Relaxed structures: Bi3InSe6

In Bi3InSe6, one Se atom in 24 (site 2 of 6) was replaced by S, As or Br. All runs used one cell of 40 atoms, in which the atoms and the lattice relaxed.

Bi3InSe6 (P21/m), relaxed in r2SCAN+D3(BJ)-ATM:
{"group": "P2_1/m", "cell": {"a": 12.192, "b": 4.14, "c": 12.641, "beta": 101.57}, "sites": [["Bi", "2e", 0.0781, 0.75, 0.1289], ["Bi", "2e", 0.1355, 0.25, 0.5503], ["Bi", "2e", 0.4243, 0.75, 0.638], ["In", "2e", 0.4011, 0.25, 0.0624], ["Se", "2e", 0.0699, 0.75, 0.3832], ["Se", "2e", 0.093, 0.75, 0.9156], ["Se", "2e", 0.2284, 0.75, 0.7053], ["Se", "2e", 0.2614, 0.25, 0.183], ["Se", "2e", 0.367, 0.25, 0.4924], ["Se", "2e", 0.4584, 0.25, 0.8704]]}

S substituting for Se (site 2 of 6) in Bi3InSe6 (P21/m), 1 in 24, relaxed in r2SCAN:
40
Lattice="0 -8.3154 0 12.5249 0 -0.0738 -2.2818 4.1577 12.4981" pbc="T T T"
In 4.983 -7.272 0.75
In 4.983 -3.122 0.75
Se 11.293 -7.264 1.08
Se 11.293 -3.131 1.08
Se 6.531 -5.197 1.547
Bi 0.74 -1.039 1.529
Se 6.523 -1.039 1.546
Bi 0.788 -5.197 1.569
Se 2.893 -7.287 2.116
Se 2.893 -3.107 2.116
Se 8.996 -3.12 3.704
Se 8.996 1.041 3.704
Bi 6.449 -3.12 4.533
Bi 6.449 1.041 4.533
Se -0.105 -5.197 4.79
Se -0.102 -1.039 4.784
Bi 9.781 -5.197 5.629
Bi 9.786 -1.039 5.62
Se 3.422 -3.126 6.074
Se 3.422 1.047 6.074
Se 6.742 -5.197 6.336
Se 6.743 -1.039 6.332
Bi 0.4 -3.12 6.826
Bi 0.4 1.041 6.826
Se 10.286 -3.116 7.665
Se 10.286 1.037 7.665
Bi 3.717 -5.197 7.887
Bi 3.737 -1.039 7.865
Se 1.208 -1.039 8.739
Se 1.185 -5.197 8.758
Se 7.462 -1.039 10.278
Se 7.435 3.118 10.263
Se 3.798 -3.114 10.815
Se 3.798 1.035 10.815
Bi 9.549 -3.135 10.902
Bi 9.549 1.056 10.902
Se -0.985 -1.039 11.395
S -1.147 3.118 11.456
In 5.351 -1.039 11.615
In 5.337 3.118 11.616

S substituting for Se (site 2 of 6) in Bi3InSe6 (P21/m), 1 in 24, relaxed in PBEsol:
40
Lattice="0 -8.246 0 11.9853 0 -0.2428 -2.3537 4.123 12.2233" pbc="T T T"
In 4.656 -7.207 0.633
In 4.656 -3.101 0.633
Se 10.633 -7.202 0.825
Se 10.633 -3.105 0.825
Se 6.217 -5.154 1.465
Se 6.205 -1.031 1.464
Bi 0.637 -5.154 1.611
Bi 0.606 -1.031 1.572
Se 2.72 -7.228 2.235
Se 2.72 -3.079 2.235
Se 8.515 -3.096 3.335
Se 8.515 1.034 3.335
Bi 5.948 -3.093 4.234
Bi 5.948 1.032 4.234
Se -0.031 -5.154 4.687
Se -0.025 -1.031 4.675
Bi 9.259 -5.154 5.246
Bi 9.268 -1.031 5.23
Se 3.214 -3.098 5.936
Se 3.214 1.037 5.936
Se 6.354 -5.154 6.037
Se 6.362 -1.031 6.032
Bi 0.317 -3.094 6.754
Bi 0.317 1.032 6.754
Se 9.61 -3.087 7.313
Se 9.61 1.026 7.313
Bi 3.633 -1.031 7.729
Bi 3.611 -5.154 7.751
Se 1.059 -5.154 8.671
Se 1.082 -1.031 8.654
Se 7.011 -1.031 9.721
Se 6.987 3.092 9.712
Bi 9.071 -3.109 10.409
Bi 9.071 1.048 10.409
Se 3.492 -3.089 10.473
Se 3.492 1.028 10.473
Se -0.943 -1.031 11.199
S -1.12 3.092 11.243
In 5.062 -1.031 11.306
In 5.049 3.092 11.312

S substituting for Se (site 2 of 6) in Bi3InSe6 (P21/m), 1 in 24, relaxed in HSE06:
40
Lattice="0 -8.2995 0 12.6679 0 0.0275 -2.2064 4.1498 12.5627" pbc="T T T"
In 5.068 -7.257 0.815
In 5.068 -3.117 0.815
Se 11.474 -7.248 1.199
Se 11.474 -3.126 1.199
Bi 0.839 -5.187 1.53
Bi 0.77 -1.037 1.493
Se 6.608 -5.187 1.604
Se 6.598 -1.037 1.603
Se 2.911 -7.274 2.057
Se 2.911 -3.1 2.057
Se 9.173 -3.113 3.868
Se 9.173 1.038 3.868
Bi 6.634 -3.114 4.663
Bi 6.634 1.039 4.663
Se -0.113 -5.187 4.815
Se -0.112 -1.037 4.811
Bi 9.96 -5.187 5.789
Bi 9.963 -1.037 5.784
Se 3.531 -3.119 6.127
Se 3.531 1.044 6.127
Se 6.872 -5.187 6.454
Se 6.872 -1.037 6.451
Bi 0.456 -3.114 6.822
Bi 0.456 1.039 6.822
Se 10.528 -3.111 7.796
Se 10.528 1.036 7.796
Bi 3.769 -5.187 7.927
Bi 3.784 -1.037 7.91
Se 1.239 -5.187 8.748
Se 1.256 -1.037 8.735
Se 7.642 -1.037 10.507
Se 7.614 3.112 10.49
Se 3.928 -3.107 10.937
Se 3.928 1.032 10.937
Bi 9.713 -3.129 11.099
Bi 9.713 1.054 11.099
Se -0.963 -1.037 11.428
S -1.126 3.112 11.502
In 5.471 -1.037 11.73
In 5.456 3.112 11.73

Br substituting for Se (site 2 of 6) in Bi3InSe6 (P21/m), 1 in 24, relaxed in r2SCAN:
40
Lattice="0 -8.4305 0 12.4837 0 -0.0327 -2.232 4.2153 12.4691" pbc="T T T"
In 4.936 -7.379 0.88
In 4.936 -3.159 0.88
Se 11.228 -7.399 1.092
Se 11.228 -3.139 1.092
Bi 0.74 -5.269 1.548
Se 6.46 -5.269 1.65
Se 6.458 -1.054 1.638
Bi 0.662 -1.054 1.789
Se 2.785 -7.359 2.183
Se 2.785 -3.179 2.183
Se 9.023 -3.181 3.723
Se 9.023 1.073 3.723
Bi 6.482 -3.172 4.63
Se 0.018 -1.054 4.624
Bi 6.482 1.065 4.63
Se -0.027 -5.269 4.711
Bi 9.82 -5.269 5.627
Bi 9.8 -1.054 5.567
Se 3.526 -3.159 6.077
Se 3.526 1.051 6.077
Se 6.823 -5.269 6.387
Se 6.87 -1.054 6.36
Bi 0.491 -3.188 6.747
Bi 0.491 1.081 6.747
Se 10.34 -3.141 7.632
Se 10.34 1.034 7.632
Bi 3.862 -5.269 7.799
Bi 3.8 -1.054 7.828
Se 1.247 -5.269 8.597
Se 1.234 -1.054 8.633
Se 7.447 -1.054 10.322
Se 7.378 3.161 10.309
Se 3.742 -3.157 10.867
Bi 9.414 -3.097 10.876
Se 3.742 1.05 10.867
Bi 9.414 0.989 10.876
Se -1.063 -1.054 11.293
Br -0.918 3.161 11.345
In 5.239 -1.054 11.649
In 5.25 3.161 11.64

Br substituting for Se (site 2 of 6) in Bi3InSe6 (P21/m), 1 in 24, relaxed in PBEsol:
40
Lattice="0 -8.3465 0 12.1404 0 -0.1713 -2.3098 4.1733 12.1875" pbc="T T T"
In 4.751 -7.304 0.785
In 4.751 -3.129 0.785
Se 10.815 -7.321 0.916
Se 10.815 -3.112 0.916
Bi 0.646 -5.217 1.55
Se 6.293 -5.217 1.583
Se 6.296 -1.043 1.569
Bi 0.592 -1.043 1.752
Se 2.69 -7.29 2.232
Se 2.69 -3.143 2.232
Se 8.715 -3.146 3.428
Se 8.715 1.059 3.428
Bi 6.154 -3.147 4.34
Bi 6.154 1.061 4.34
Se -0.003 -5.217 4.609
Se 0.022 -1.043 4.573
Bi 9.466 -5.217 5.326
Bi 9.437 -1.043 5.299
Se 3.362 -3.132 5.924
Se 3.362 1.046 5.924
Se 6.552 -5.217 6.119
Se 6.563 -1.043 6.082
Bi 0.427 -3.154 6.66
Bi 0.427 1.067 6.66
Se 9.894 -3.116 7.359
Se 9.894 1.029 7.359
Bi 3.773 -5.217 7.673
Bi 3.702 -1.043 7.687
Se 1.165 -5.217 8.516
Se 1.133 -1.043 8.547
Se 7.12 -1.043 9.796
Se 7.05 3.13 9.79
Bi 9.066 -3.065 10.413
Bi 9.066 0.978 10.413
Se 3.511 -3.129 10.504
Se 3.511 1.043 10.504
Se -1.081 -1.043 11.024
Br -0.957 3.13 11.089
In 5.034 -1.043 11.311
In 5.04 3.13 11.304

Br substituting for Se (site 2 of 6) in Bi3InSe6 (P21/m), 1 in 24, relaxed in r2SCAN+D3(BJ)-ATM:
40
Lattice="0 -8.3792 0 12.2235 0 -0.149 -2.3018 4.1896 12.3715" pbc="T T T"
In 4.789 -7.334 0.795
In 4.789 -3.14 0.795
Se 10.907 -7.354 0.927
Se 10.907 -3.12 0.927
Bi 0.663 -5.237 1.568
Se 6.323 -5.237 1.581
Se 6.324 -1.047 1.567
Bi 0.601 -1.047 1.79
Se 2.717 -7.316 2.222
Se 2.717 -3.158 2.222
Se 8.781 -3.158 3.551
Se 8.781 1.063 3.551
Bi 6.235 -3.155 4.46
Bi 6.235 1.061 4.46
Se 0.018 -1.047 4.614
Se -0.015 -5.237 4.685
Bi 9.554 -5.237 5.444
Bi 9.531 -1.047 5.405
Se 3.391 -3.141 6.022
Se 3.391 1.046 6.022
Se 6.612 -5.237 6.222
Se 6.641 -1.047 6.192
Bi 0.422 -3.167 6.741
Bi 0.422 1.072 6.741
Se 9.993 -3.128 7.481
Se 9.993 1.033 7.481
Bi 3.778 -5.237 7.75
Bi 3.713 -1.047 7.774
Se 1.173 -5.237 8.585
Se 1.154 -1.047 8.621
Se 7.193 -1.047 10.037
Se 7.119 3.142 10.024
Bi 9.15 -3.077 10.623
Bi 9.15 0.983 10.623
Se 3.562 -3.14 10.71
Se 3.562 1.045 10.71
Se -1.074 -1.047 11.235
Br -0.925 3.142 11.288
In 5.074 -1.047 11.505
In 5.084 3.142 11.497

Br substituting for Se (site 2 of 6) in Bi3InSe6 (P21/m), 1 in 24, relaxed in HSE06:
40
Lattice="0 -8.422 0 12.5697 0 0.0836 -2.131 4.211 12.5374" pbc="T T T"
In 4.997 -7.371 0.971
In 4.997 -3.157 0.971
Se 11.347 -7.393 1.229
Se 11.347 -3.135 1.229
Bi 0.778 -5.264 1.531
Se 6.518 -5.264 1.72
Se 6.512 -1.053 1.707
Bi 0.693 -1.053 1.778
Se 2.795 -7.348 2.17
Se 2.795 -3.18 2.17
Se 9.153 -3.183 3.882
Se 9.153 1.078 3.882
Se 0.033 -1.053 4.616
Se -0.018 -5.264 4.724
Bi 6.628 -3.165 4.783
Bi 6.628 1.06 4.783
Bi 9.942 -1.053 5.7
Bi 9.956 -5.264 5.785
Se 3.631 -3.153 6.13
Se 3.631 1.048 6.13
Se 6.929 -5.264 6.523
Se 6.991 -1.053 6.503
Bi 0.556 -3.186 6.732
Bi 0.556 1.081 6.732
Se 10.53 -3.131 7.749
Se 10.53 1.025 7.749
Bi 3.911 -5.264 7.833
Bi 3.852 -1.053 7.867
Se 1.292 -5.264 8.575
Se 1.283 -1.053 8.615
Se 7.542 3.158 10.547
Se 7.609 -1.053 10.563
Se 3.855 -3.15 11.02
Se 3.855 1.044 11.02
Bi 9.564 -3.095 11.098
Bi 9.564 0.989 11.098
Se -1.006 -1.053 11.353
Br -0.861 3.158 11.403
In 5.348 -1.053 11.78
In 5.356 3.158 11.766
